Relaxed structures: CrAl

In CrAl, one Cr atom in 16 (next to 8 Al and 6 Cr) was replaced by Co or Mo. All runs used one cell of 32 atoms, in which the atoms and the lattice relaxed.

Co substituting for Cr (next to 8 Al and 6 Cr) in CrAl (Pnma), 1 in 16, spin-polarized, relaxed in PBEsol (our DFT code) (doubtful):
32
Lattice="0.0003 4.1407 5.7922 0.0003 -4.1407 5.7922 8.4659 0 0.0005" pbc="T T T"
Al 3.266 -0.997 1.529
Cr 5.306 1.035 1.502
Cr 5.384 -1.051 2.863
Al 1.126 -1.048 2.882
Co 3.051 1.035 2.87
Al 7.337 1.035 2.933
Al 5.123 1.035 4.232
Cr 3.222 -1.081 4.276
Al 0.988 -3.106 4.395
Cr 7.48 -1.033 4.442
Al 1.051 1.035 4.363
Cr 7.48 3.103 4.442
Cr 7.338 1.035 5.734
Al 3.104 -3.106 5.805
Cr 7.343 -3.106 5.777
Cr 1.142 -1.03 5.823
Al 5.36 -0.997 5.784
Al 3.104 1.035 5.842
Cr 1.142 3.1 5.823
Al 5.36 3.068 5.784
Cr 0.956 -3.106 7.119
Cr 0.962 1.035 7.117
Al 7.477 -1.036 7.192
Al 7.477 3.106 7.192
Al 3.266 -1.074 7.322
Cr 5.217 1.035 7.363
Al 1.126 -1.022 8.674
Cr 5.385 -1.019 8.655
Cr 3.11 1.035 8.741
Al 7.337 1.035 8.696
Cr 3.223 -0.989 10.068
Al 5.222 1.035 10.118

Mo substituting for Cr (next to 8 Al and 6 Cr) in CrAl (Pnma), 1 in 16, spin-polarized, relaxed in PBEsol (our DFT code):
32
Lattice="-0.0025 4.131 5.799 -0.0025 -4.131 5.799 8.5249 0 -0.0036" pbc="T T T"
Cr 5.274 1.033 1.56
Al 1.14 -1.036 2.884
Cr 5.401 -1.042 2.858
Mo 3.11 1.033 2.913
Al 7.379 1.033 2.903
Cr 3.281 -1.083 4.233
Al 5.296 1.033 4.323
Al 0.998 -3.098 4.393
Al 0.924 1.033 4.41
Cr 7.538 -1.03 4.48
Cr 7.538 3.095 4.48
Cr 7.389 -3.098 5.749
Al 3.11 1.033 5.733
Al 3.117 -3.098 5.818
Cr 1.122 -1.035 5.841
Al 5.411 -1.035 5.812
Cr 7.381 1.033 5.777
Cr 1.122 3.101 5.841
Al 5.411 3.101 5.812
Cr 0.943 -3.098 7.102
Cr 0.984 1.033 7.115
Al 7.531 -1.035 7.211
Al 7.531 3.1 7.211
Al 3.277 -0.965 7.255
Al 3.277 3.03 7.255
Cr 5.255 1.033 7.376
Al 1.138 -1.03 8.683
Cr 5.398 -1.024 8.657
Al 7.383 1.033 8.718
Cr 3.129 1.033 8.76
Cr 3.279 -0.983 10.032
Al 5.25 1.033 10.118

Mo substituting for Cr (next to 8 Al and 6 Cr) in CrAl (Pnma), 1 in 16, spin-polarized, relaxed in SCAN+rVV10 (VASP) (doubtful):
32
Lattice="0.0024 4.3801 5.708 0.0024 -4.3801 5.708 9.0293 0 0.0038" pbc="T T T"
Cr 0.889 1.095 1.43
Al 8.195 -1.095 1.49
Al 1.439 -1.099 2.844
Cr 5.797 -1.082 2.874
Mo 3.257 1.095 2.852
Al 7.599 1.095 2.852
Al 0.843 1.095 4.213
Al 5.344 -3.285 4.346
Cr 3.629 -1.078 4.282
Cr 8.121 -1.087 4.282
Cr 3.629 3.268 4.282
Cr 8.121 3.277 4.282
Al 5.401 1.095 4.376
Al 3.068 -3.285 5.684
Cr 7.734 -3.285 5.736
Cr 1.286 -1.097 5.683
Al 5.955 -1.102 5.73
Al 3.084 1.095 5.7
Cr 7.756 1.095 5.733
Cr 1.286 3.287 5.683
Al 5.955 3.292 5.73
Cr 5.417 -3.285 7.121
Al 3.682 -1.086 7.064
Cr 0.9 1.095 7.136
Al 3.682 3.276 7.064
Al 8.198 -1.095 7.198
Cr 5.411 1.095 7.153
Al 1.442 -1.091 8.552
Cr 5.799 -1.108 8.582
Cr 3.225 1.095 8.55
Al 7.582 1.095 8.577
Al 0.82 1.095 9.925
